Relaxed structures: GaVC2

In GaVC2, one Ga atom in 8 (4-fold site) was replaced by Ge or Hg. All runs used one cell of 32 atoms, in which the atoms and the lattice relaxed.

Ge substituting for Ga (4-fold site) in GaVC2 (P3m1), 1 in 8, relaxed in PBEsol:
{"group": "P3m1", "cell": {"a": 6.728, "c": 9.402}, "sites": [["C", "1a", 0, 0, 0.2356], ["C", "1b", "1/3", "2/3", 0.5183], ["C", "1b", "1/3", "2/3", 0.9513], ["C", "1c", "2/3", "1/3", 0.7451], ["C", "3d", 0.1658, 0.3317, 0.7405], ["C", "3d", 0.3219, 0.161, 0.5173], ["C", "3d", 0.3321, 0.1661, 0.9529], ["C", "3d", 0.5002, 0.0005, 0.2301], ["Ga", "1b", "1/3", "2/3", 0.1933], ["Ga", "3d", 0.3328, 0.1664, 0.1908], ["Ga", "3d", 0.5004, 0.0008, 0.4532], ["Ge", "1a", 0, 0, 0.4476], ["V", "1b", "1/3", "2/3", 0.7184], ["V", "1c", "2/3", "1/3", 0.9488], ["V", "3d", 0.167, 0.334, 0.9435], ["V", "3d", 0.3355, 0.1678, 0.7215]]}

Hg substituting for Ga (4-fold site) in GaVC2 (P3m1), 1 in 8, relaxed in PBEsol:
{"group": "P3m1", "cell": {"a": 6.792, "c": 9.372}, "sites": [["C", "1a", 0, 0, 0.2336], ["C", "1b", "1/3", "2/3", 0.5243], ["C", "1b", "1/3", "2/3", 0.9532], ["C", "1c", "2/3", "1/3", 0.6512], ["C", "3d", 0.0018, 0.5009, 0.2294], ["C", "3d", 0.1675, 0.3351, 0.7469], ["C", "3d", 0.342, 0.171, 0.9493], ["C", "3d", 0.4397, 0.2198, 0.548], ["Ga", "1b", "1/3", "2/3", 0.1866], ["Ga", "3d", 0.0181, 0.5091, 0.4428], ["Ga", "3d", 0.3375, 0.1688, 0.1871], ["Hg", "1a", 0, 0, 0.4724], ["V", "1b", "1/3", "2/3", 0.7322], ["V", "1c", "2/3", "1/3", 0.8961], ["V", "3d", 0.1676, 0.3353, 0.9508], ["V", "3d", 0.3137, 0.1568, 0.732]]}
